Computed properties of ZnTa2S6 (P42/mnm)

ZnTa2S6 was modelled from ZnTa2O6 (P42/mnm) by replacing O by S.

r2SCAN: meta-GGA DFT (our DFT code), gave the structure
PBEsol: plane-wave DFT (our DFT code), relaxed for itself

Computing times, on virtual CPUs of a shared AMD EPYC server
Method | k-points | One run
r2SCAN (our DFT code) | 6×6×3 | 91 s on 1 CPU
r2SCAN (GPAW) | 6×6×3 | not given
PBEsol (our DFT code) | 6×6×3 | 56 s on 1 CPU
OFR2 (VASP) | 6×6×3 | not given
r2SCAN (our DFT code, second run) | 6×6×3 | 46 s on 1 CPU
One run is the wall time to compute the 18-atom cell from scratch, at fixed geometry with those k-points, plus any analysis of its bands, orbitals and charges, which differs between methods.

A machine-learned potential finds that this structure, once disturbed, distorts and gains at least 15 meV per atom. The formation energy's elemental references include the S8 molecule.

The crystal is tetragonal (P42/mnm). Its primitive cell in POSCAR format:
ZnTa2S6
1.0
5.8781 0 0
0 5.8781 0
0 0 10.6291
S Zn Ta
12 2 4
Direct
0.3017 0.3017 0
0.6983 0.6983 0
0.1983 0.8017 0.5
0.8017 0.1983 0.5
0.2982 0.2982 0.3284
0.7018 0.7018 0.6716
0.2018 0.7982 0.8284
0.7982 0.2018 0.1716
0.7018 0.7018 0.3284
0.2982 0.2982 0.6716
0.7982 0.2018 0.8284
0.2018 0.7982 0.1716
0 0 0
0.5 0.5 0.5
0 0 0.3358
0 0 0.6642
0.5 0.5 0.8358
0.5 0.5 0.1642

Ta has 6 S at 2.40 to 2.48 Å; Zn has 6 S at 2.48 to 2.51 Å.

Formation energy (eV/atom): r2SCAN gives −0.899, PBEsol gives −0.757
Volume per atom (Å³): r2SCAN gives 20.40, PBEsol gives 19.81
Highest TO phonon at Γ (cm⁻¹): PBEsol gives 438

It has no band gap in r2SCAN.

At 0 K, PBEsol finds it unstable against strain.